Trigonal Co4P4SeS3 from first principles

This crystal was built from RhPSe (P213) by replacing Rh by Co, then replacing 75% of the Se by S in an ordered pattern.

Method
r2SCAN: meta-GGA DFT (our DFT code), gave the structure
HSE06: hybrid DFT (VASP), relaxed for itself
PBEsol: plane-wave DFT (VASP), relaxed for itself

Computing times, on virtual CPUs of a shared AMD EPYC server
Method | k-points | One run
r2SCAN (our DFT code) | 5×5×5 | 44 s on 1 CPU
PBEsol (VASP) | 5×5×5 | not given
HSE06 (VASP) | 3×3×3 | not given
One run is the wall time to compute the 12-atom cell from scratch, at fixed geometry with those k-points, plus any analysis of its bands, orbitals and charges, which differs between methods. Semilocal runs correct the energies, forces and stresses of HSE06 (VASP) for a coarse k-mesh, and a single run's time leaves them out.

The properties listed below are for a state with no moment on Co. The formation energy's elemental references include orthorhombic P and the S8 molecule. The HSE06 k-mesh is coarse, which can put its gap about 0.05 eV off.

Properties
Band gap (eV): r2SCAN gives 1.32, HSE06 gives 1.94, PBEsol gives 1.02
Formation energy (eV/atom): r2SCAN gives −0.565, HSE06 gives −0.557, PBEsol gives −0.656
Volume per atom (Å³): r2SCAN gives 13.51, HSE06 gives 13.33, PBEsol gives 13.05
Mean static permittivity: r2SCAN gives 21.3, PBEsol gives 27.7
Bulk modulus (GPa): PBEsol gives 172
Harmonic-mean electron mass (m_e): r2SCAN gives 3.320, HSE06 gives 1.902, PBEsol gives 1.825

In r2SCAN the gap is indirect; the valence edge is mainly P p, S p and Co d; the conduction edge is mainly Co d.

Stability
At 0 K, r2SCAN finds no imaginary vibration at the zone centre. Its r2SCAN energy of mixing from CoPSe and CoPS in the P213 structure is +11 meV/atom.

Structure
The crystal is trigonal, R3 (No. 146, hexagonal axes), with a = 7.724 Å, c = 9.412 Å. Its sites are P 3a (0, 0, 0.621), 9b (0.2591, 0.2436, 0.128); Se 3a (0, 0, 0.381); S 9b (0.4102, 0.0896, 0.205); Co 3a (0, 0, 0.003), 9b (0.1739, 0.3412, 0.332).